Relaxed structures: AgPS

Films of AgPS with (100) faces were cut to different thicknesses. Each has the bulk's composition, and bare surfaces. Indices refer to the conventional cell of the ordered crystal (Pnma). The in-plane lattice was held at the bulk's, and all atoms relaxed.

The (100) surface of AgPS (Pnma), 5.9 Å film, relaxed in HSE06:
6
Lattice="3.5462 0 0 0 5.9184 0 0 0 16.7553" pbc="T T F"
S 2.66 4.484 6.407
Ag 0.887 2.683 6.963
P 2.66 5.184 8.347
P 0.887 0.735 8.408
Ag 2.66 3.235 9.792
S 0.887 1.434 10.348

The (100) surface of AgPS (Pnma), 5.9 Å film, relaxed in PBEsol:
6
Lattice="3.5169 0 0 0 5.7945 0 0 0 16.7553" pbc="T T F"
S 2.638 4.393 6.381
Ag 0.879 2.695 7.073
P 0.879 0.739 8.403
P 2.638 5.055 8.352
Ag 2.638 3.099 9.683
S 0.879 1.402 10.375

The (100) surface of AgPS (Pnma), 5.9 Å film, relaxed in r2SCAN:
6
Lattice="3.5415 0 0 0 5.8754 0 0 0 16.7553" pbc="T T F"
S 2.656 4.461 6.382
Ag 0.885 2.681 7.018
P 2.656 5.135 8.335
P 0.885 0.74 8.42
Ag 2.656 3.194 9.737
S 0.885 1.414 10.373

The (100) surface of AgPS (Pnma), 11.8 Å film, relaxed in HSE06:
12
Lattice="3.5462 0 0 0 5.9184 0 0 0 22.6635" pbc="T T F"
S 2.66 4.418 6.37
Ag 0.887 2.622 6.886
P 0.887 0.673 8.317
P 2.66 5.122 8.306
Ag 2.66 3.424 10.074
S 0.887 1.497 10.213
S 2.66 4.457 12.45
Ag 0.887 0.464 12.589
P 2.66 3.632 14.346
P 0.887 2.162 14.357
Ag 2.66 5.581 15.777
S 0.887 1.459 16.294

The (100) surface of AgPS (Pnma), 11.8 Å film, relaxed in PBEsol:
12
Lattice="3.5169 0 0 0 5.7945 0 0 0 22.6635" pbc="T T F"
S 2.638 4.308 6.402
Ag 0.879 2.604 7.014
P 0.879 0.673 8.363
P 2.638 4.985 8.366
Ag 2.638 3.33 10.083
S 0.879 1.483 10.289
S 2.638 4.38 12.374
Ag 0.879 0.433 12.58
P 0.879 2.088 14.298
P 2.638 3.57 14.3
Ag 2.638 5.501 15.65
S 0.879 1.411 16.261

The (100) surface of AgPS (Pnma), 11.8 Å film, relaxed in r2SCAN:
12
Lattice="3.5415 0 0 0 5.8754 0 0 0 22.6635" pbc="T T F"
S 2.656 4.387 6.354
Ag 0.885 2.61 6.936
P 0.885 0.679 8.334
P 2.656 5.071 8.302
Ag 2.656 3.399 10.045
S 0.885 1.48 10.247
S 2.656 4.418 12.416
Ag 0.885 0.461 12.618
P 2.656 3.617 14.329
P 0.885 2.133 14.362
Ag 2.656 5.548 15.728
S 0.885 1.45 16.309

The (100) surface of AgPS (Pnma), 17.7 Å film, relaxed in HSE06:
18
Lattice="3.5462 0 0 0 5.9184 0 0 0 28.5717" pbc="T T F"
S 2.66 4.509 6.321
Ag 0.887 2.714 6.835
P 0.887 0.765 8.265
P 2.66 5.215 8.257
Ag 2.66 3.519 10.028
S 0.887 1.591 10.161
S 2.66 4.529 12.416
Ag 0.887 0.524 12.512
P 0.887 2.225 14.266
P 2.66 3.693 14.305
Ag 2.66 5.394 16.059
S 0.887 1.389 16.156
S 2.66 4.327 18.411
Ag 0.887 2.399 18.544
P 0.887 0.704 20.315
P 2.66 5.153 20.307
Ag 2.66 3.204 21.736
S 0.887 1.409 22.251

The (100) surface of AgPS (Pnma), 17.7 Å film, relaxed in PBEsol:
18
Lattice="3.5169 0 0 0 5.7945 0 0 0 28.5717" pbc="T T F"
S 2.638 4.412 6.402
Ag 0.879 2.707 7.008
P 0.879 0.776 8.356
P 2.638 5.091 8.365
Ag 2.638 3.444 10.09
S 0.879 1.594 10.279
S 2.638 4.469 12.397
Ag 0.879 0.513 12.533
P 0.879 2.153 14.258
P 2.638 3.641 14.313
Ag 2.638 5.281 16.038
S 0.879 1.326 16.174
S 2.638 4.201 18.292
Ag 0.879 2.351 18.481
P 0.879 0.703 20.207
P 2.638 5.018 20.215
Ag 2.638 3.087 21.563
S 0.879 1.383 22.17

The (100) surface of AgPS (Pnma), 17.7 Å film, relaxed in r2SCAN:
18
Lattice="3.5415 0 0 0 5.8754 0 0 0 28.5717" pbc="T T F"
S 2.656 4.485 6.312
Ag 0.885 2.709 6.89
P 0.885 0.778 8.287
P 2.656 5.17 8.259
Ag 2.656 3.505 10.009
S 0.885 1.583 10.199
S 2.656 4.498 12.393
Ag 0.885 0.528 12.537
P 0.885 2.196 14.274
P 2.656 3.68 14.298
Ag 2.656 5.347 16.035
S 0.885 1.378 16.179
S 2.656 4.293 18.373
Ag 0.885 2.37 18.563
P 0.885 0.705 20.313
P 2.656 5.097 20.284
Ag 2.656 3.166 21.682
S 0.885 1.391 22.26
